Relaxed structures: Cs2CaMgI2Br4

In Cs2CaMgI2Br4, every Ca atom was replaced by Zn, Sr, Cd or Ba. Each began in the structure of Cs2CaMgI2Br4, and the atoms and the lattice relaxed within its symmetry.

Cs2CaMgI2Br4 (I4/mmm), relaxed in r2SCAN:
{"group": "I4/mmm", "cell": {"a": 7.853, "c": 12.071}, "sites": [["Br", "8h", 0.241, 0.241, 0.5], ["Ca", "2a", 0, 0, 0], ["Cs", "4d", 0, 0.5, 0.25], ["I", "4e", 0, 0, 0.2563], ["Mg", "2b", 0, 0, 0.5]]}

Cs2CaMgI2Br4 (I4/mmm), relaxed in PBEsol:
{"group": "I4/mmm", "cell": {"a": 7.76, "c": 11.909}, "sites": [["Br", "8h", 0.2417, 0.2417, 0.5], ["Ca", "2a", 0, 0, 0], ["Cs", "4d", 0, 0.5, 0.25], ["I", "4e", 0, 0, 0.2563], ["Mg", "2b", 0, 0, 0.5]]}

Cs2ZnMgI2Br4 (I4/mmm), unstable to distortion according to a learned potential, relaxed in PBEsol:
{"group": "I4/mmm", "cell": {"a": 7.589, "c": 11.308}, "sites": [["Br", "8h", 0.2468, 0.2468, 0.5], ["Cs", "4d", 0, 0.5, 0.25], ["I", "4e", 0, 0, 0.2364], ["Mg", "2b", 0, 0, 0.5], ["Zn", "2a", 0, 0, 0]]}

Cs2SrMgI2Br4 (I4/mmm), unstable to distortion according to a learned potential, relaxed in PBEsol:
{"group": "I4/mmm", "cell": {"a": 7.908, "c": 12.177}, "sites": [["Br", "8h", 0.2359, 0.2359, 0.5], ["Cs", "4d", 0, 0.5, 0.25], ["I", "4e", 0, 0, 0.2606], ["Mg", "2b", 0, 0, 0.5], ["Sr", "2a", 0, 0, 0]]}

Cs2CdMgI2Br4 (I4/mmm), relaxed in PBEsol:
{"group": "I4/mmm", "cell": {"a": 7.7, "c": 11.617}, "sites": [["Br", "8h", 0.2434, 0.2434, 0.5], ["Cd", "2a", 0, 0, 0], ["Cs", "4d", 0, 0.5, 0.25], ["I", "4e", 0, 0, 0.247], ["Mg", "2b", 0, 0, 0.5]]}

Cs2BaMgI2Br4 (I4/mmm), unstable to distortion according to a learned potential, relaxed in PBEsol:
{"group": "I4/mmm", "cell": {"a": 8.078, "c": 12.467}, "sites": [["Ba", "2a", 0, 0, 0], ["Br", "8h", 0.2302, 0.2302, 0.5], ["Cs", "4d", 0, 0.5, 0.25], ["I", "4e", 0, 0, 0.2655], ["Mg", "2b", 0, 0, 0.5]]}

Cs2SrMgI2Br4 (I4/mmm), held on the lattice of Cs2CaMgI2Br4, relaxed in r2SCAN:
{"group": "I4/mmm", "cell": {"a": 7.853, "c": 12.071}, "sites": [["Br", "8h", 0.2357, 0.2357, 0.5], ["Cs", "4d", 0, 0.5, 0.25], ["I", "4e", 0, 0, 0.2609], ["Mg", "2b", 0, 0, 0.5], ["Sr", "2a", 0, 0, 0]]}

Cs2SrMgI2Br4 (I4/mmm), held on the lattice of Cs2CaMgI2Br4, relaxed in PBEsol:
{"group": "I4/mmm", "cell": {"a": 7.761, "c": 11.908}, "sites": [["Br", "8h", 0.2363, 0.2363, 0.5], ["Cs", "4d", 0, 0.5, 0.25], ["I", "4e", 0, 0, 0.2608], ["Mg", "2b", 0, 0, 0.5], ["Sr", "2a", 0, 0, 0]]}
